Relaxed structures: ZnSnAs2

Biaxial strain was applied to ZnSnAs2 in the (001) plane. Positive strain is tensile. The atoms and the rest of the lattice relaxed, so that the only stress is the imposed one.

ZnSnAs2 (I-42d), relaxed in optPBE-vdW (VASP):
{"group": "I-42d", "cell": {"a": 5.972, "c": 11.997}, "sites": [["As", "8d", 0.2263, 0.75, 0.125], ["Sn", "4b", 0, 0, 0.5], ["Zn", "4a", 0, 0, 0]]}

ZnSnAs2 (I-42d), -1% biaxial strain in the (001) plane, relaxed in HSE06 (our DFT code):
{"group": "I-42d", "cell": {"a": 5.825, "c": 11.902}, "sites": [["As", "8d", 0.2294, 0.75, 0.125], ["Sn", "4b", 0, 0, 0.5], ["Zn", "4a", 0, 0, 0]]}

ZnSnAs2 (I-42d), -1% biaxial strain in the (001) plane, relaxed in PBEsol (our DFT code):
{"group": "I-42d", "cell": {"a": 5.781, "c": 11.858}, "sites": [["As", "8d", 0.2233, 0.75, 0.125], ["Sn", "4b", 0, 0, 0.5], ["Zn", "4a", 0, 0, 0]]}

ZnSnAs2 (I-42d), -1% biaxial strain in the (001) plane, relaxed in r2SCAN (our DFT code):
{"group": "I-42d", "cell": {"a": 5.805, "c": 11.881}, "sites": [["As", "8d", 0.2259, 0.75, 0.125], ["Sn", "4b", 0, 0, 0.5], ["Zn", "4a", 0, 0, 0]]}

ZnSnAs2 (I-42d), -1% biaxial strain in the (001) plane, relaxed in optPBE-vdW (VASP):
{"group": "I-42d", "cell": {"a": 5.912, "c": 12.115}, "sites": [["As", "8d", 0.2254, 0.75, 0.125], ["Sn", "4b", 0, 0, 0.5], ["Zn", "4a", 0, 0, 0]]}

ZnSnAs2 (I-42d), -1% biaxial strain in the (001) plane, relaxed in HSE12s (VASP):
{"group": "I-42d", "cell": {"a": 5.813, "c": 11.869}, "sites": [["As", "8d", 0.2311, 0.75, 0.125], ["Sn", "4b", 0, 0, 0.5], ["Zn", "4a", 0, 0, 0]]}

ZnSnAs2 (I-42d), -1% biaxial strain in the (001) plane, relaxed in LDA (CP2K):
{"group": "I-42d", "cell": {"a": 5.727, "c": 11.724}, "sites": [["As", "8d", 0.2252, 0.75, 0.125], ["Sn", "4b", 0, 0, 0.5], ["Zn", "4a", 0, 0, 0]]}

ZnSnAs2 (I-42d), -0.5% biaxial strain in the (001) plane, relaxed in HSE06 (our DFT code):
{"group": "I-42d", "cell": {"a": 5.855, "c": 11.846}, "sites": [["As", "8d", 0.2299, 0.75, 0.125], ["Sn", "4b", 0, 0, 0.5], ["Zn", "4a", 0, 0, 0]]}

ZnSnAs2 (I-42d), -0.5% biaxial strain in the (001) plane, relaxed in PBEsol (our DFT code):
{"group": "I-42d", "cell": {"a": 5.81, "c": 11.799}, "sites": [["As", "8d", 0.2238, 0.75, 0.125], ["Sn", "4b", 0, 0, 0.5], ["Zn", "4a", 0, 0, 0]]}

ZnSnAs2 (I-42d), -0.5% biaxial strain in the (001) plane, relaxed in r2SCAN (our DFT code):
{"group": "I-42d", "cell": {"a": 5.834, "c": 11.824}, "sites": [["As", "8d", 0.2263, 0.75, 0.125], ["Sn", "4b", 0, 0, 0.5], ["Zn", "4a", 0, 0, 0]]}

ZnSnAs2 (I-42d), -0.5% biaxial strain in the (001) plane, relaxed in optPBE-vdW (VASP):
{"group": "I-42d", "cell": {"a": 5.942, "c": 12.057}, "sites": [["As", "8d", 0.2258, 0.75, 0.125], ["Sn", "4b", 0, 0, 0.5], ["Zn", "4a", 0, 0, 0]]}

ZnSnAs2 (I-42d), -0.5% biaxial strain in the (001) plane, relaxed in HSE12s (VASP):
{"group": "I-42d", "cell": {"a": 5.842, "c": 11.813}, "sites": [["As", "8d", 0.2316, 0.75, 0.125], ["Sn", "4b", 0, 0, 0.5], ["Zn", "4a", 0, 0, 0]]}

ZnSnAs2 (I-42d), -0.5% biaxial strain in the (001) plane, relaxed in LDA (CP2K):
{"group": "I-42d", "cell": {"a": 5.756, "c": 11.667}, "sites": [["As", "8d", 0.2256, 0.75, 0.125], ["Sn", "4b", 0, 0, 0.5], ["Zn", "4a", 0, 0, 0]]}

ZnSnAs2 (I-42d), +0.5% biaxial strain in the (001) plane, relaxed in HSE06 (our DFT code):
{"group": "I-42d", "cell": {"a": 5.914, "c": 11.734}, "sites": [["As", "8d", 0.2309, 0.75, 0.125], ["Sn", "4b", 0, 0, 0.5], ["Zn", "4a", 0, 0, 0]]}

ZnSnAs2 (I-42d), +0.5% biaxial strain in the (001) plane, relaxed in PBEsol (our DFT code):
{"group": "I-42d", "cell": {"a": 5.869, "c": 11.676}, "sites": [["As", "8d", 0.2247, 0.75, 0.125], ["Sn", "4b", 0, 0, 0.5], ["Zn", "4a", 0, 0, 0]]}

ZnSnAs2 (I-42d), +0.5% biaxial strain in the (001) plane, relaxed in r2SCAN (our DFT code):
{"group": "I-42d", "cell": {"a": 5.893, "c": 11.711}, "sites": [["As", "8d", 0.2272, 0.75, 0.125], ["Sn", "4b", 0, 0, 0.5], ["Zn", "4a", 0, 0, 0]]}

ZnSnAs2 (I-42d), +0.5% biaxial strain in the (001) plane, relaxed in optPBE-vdW (VASP):
{"group": "I-42d", "cell": {"a": 6.001, "c": 11.935}, "sites": [["As", "8d", 0.2267, 0.75, 0.125], ["Sn", "4b", 0, 0, 0.5], ["Zn", "4a", 0, 0, 0]]}

ZnSnAs2 (I-42d), +0.5% biaxial strain in the (001) plane, relaxed in HSE12s (VASP):
{"group": "I-42d", "cell": {"a": 5.901, "c": 11.7}, "sites": [["As", "8d", 0.2326, 0.75, 0.125], ["Sn", "4b", 0, 0, 0.5], ["Zn", "4a", 0, 0, 0]]}

ZnSnAs2 (I-42d), +0.5% biaxial strain in the (001) plane, relaxed in LDA (CP2K):
{"group": "I-42d", "cell": {"a": 5.814, "c": 11.554}, "sites": [["As", "8d", 0.2264, 0.75, 0.125], ["Sn", "4b", 0, 0, 0.5], ["Zn", "4a", 0, 0, 0]]}

ZnSnAs2 (I-42d), +1% biaxial strain in the (001) plane, relaxed in HSE06 (our DFT code):
{"group": "I-42d", "cell": {"a": 5.943, "c": 11.678}, "sites": [["As", "8d", 0.2314, 0.75, 0.125], ["Sn", "4b", 0, 0, 0.5], ["Zn", "4a", 0, 0, 0]]}

ZnSnAs2 (I-42d), +1% biaxial strain in the (001) plane, relaxed in PBEsol (our DFT code):
{"group": "I-42d", "cell": {"a": 5.898, "c": 11.615}, "sites": [["As", "8d", 0.2251, 0.75, 0.125], ["Sn", "4b", 0, 0, 0.5], ["Zn", "4a", 0, 0, 0]]}

ZnSnAs2 (I-42d), +1% biaxial strain in the (001) plane, relaxed in r2SCAN (our DFT code):
{"group": "I-42d", "cell": {"a": 5.922, "c": 11.653}, "sites": [["As", "8d", 0.2277, 0.75, 0.125], ["Sn", "4b", 0, 0, 0.5], ["Zn", "4a", 0, 0, 0]]}

ZnSnAs2 (I-42d), +1% biaxial strain in the (001) plane, relaxed in optPBE-vdW (VASP):
{"group": "I-42d", "cell": {"a": 6.031, "c": 11.876}, "sites": [["As", "8d", 0.2272, 0.75, 0.125], ["Sn", "4b", 0, 0, 0.5], ["Zn", "4a", 0, 0, 0]]}

ZnSnAs2 (I-42d), +1% biaxial strain in the (001) plane, relaxed in HSE12s (VASP):
{"group": "I-42d", "cell": {"a": 5.93, "c": 11.644}, "sites": [["As", "8d", 0.2331, 0.75, 0.125], ["Sn", "4b", 0, 0, 0.5], ["Zn", "4a", 0, 0, 0]]}

ZnSnAs2 (I-42d), +1% biaxial strain in the (001) plane, relaxed in LDA (CP2K):
{"group": "I-42d", "cell": {"a": 5.843, "c": 11.497}, "sites": [["As", "8d", 0.2268, 0.75, 0.125], ["Sn", "4b", 0, 0, 0.5], ["Zn", "4a", 0, 0, 0]]}

ZnSnAs2 (I-42d), +1% biaxial strain in the (001) plane, other dimensions held, relaxed in HSE06 (our DFT code):
{"group": "I-42d", "cell": {"a": 5.943, "c": 11.792}, "sites": [["As", "8d", 0.2315, 0.75, 0.125], ["Sn", "4b", 0, 0, 0.5], ["Zn", "4a", 0, 0, 0]]}

ZnSnAs2 (I-42d), +1% biaxial strain in the (001) plane, other dimensions held, relaxed in PBEsol (our DFT code):
{"group": "I-42d", "cell": {"a": 5.898, "c": 11.739}, "sites": [["As", "8d", 0.2252, 0.75, 0.125], ["Sn", "4b", 0, 0, 0.5], ["Zn", "4a", 0, 0, 0]]}

ZnSnAs2 (I-42d), +1% biaxial strain in the (001) plane, other dimensions held, relaxed in r2SCAN (our DFT code):
{"group": "I-42d", "cell": {"a": 5.922, "c": 11.769}, "sites": [["As", "8d", 0.2277, 0.75, 0.125], ["Sn", "4b", 0, 0, 0.5], ["Zn", "4a", 0, 0, 0]]}

ZnSnAs2 (I-42d), +1% biaxial strain in the (001) plane, other dimensions held, relaxed in optPBE-vdW (VASP):
{"group": "I-42d", "cell": {"a": 6.031, "c": 11.997}, "sites": [["As", "8d", 0.2273, 0.75, 0.125], ["Sn", "4b", 0, 0, 0.5], ["Zn", "4a", 0, 0, 0]]}

ZnSnAs2 (I-42d), +1% biaxial strain in the (001) plane, other dimensions held, relaxed in HSE12s (VASP):
{"group": "I-42d", "cell": {"a": 5.93, "c": 11.757}, "sites": [["As", "8d", 0.2332, 0.75, 0.125], ["Sn", "4b", 0, 0, 0.5], ["Zn", "4a", 0, 0, 0]]}

ZnSnAs2 (I-42d), +1% biaxial strain in the (001) plane, other dimensions held, relaxed in LDA (CP2K):
{"group": "I-42d", "cell": {"a": 5.843, "c": 11.61}, "sites": [["As", "8d", 0.2268, 0.75, 0.125], ["Sn", "4b", 0, 0, 0.5], ["Zn", "4a", 0, 0, 0]]}
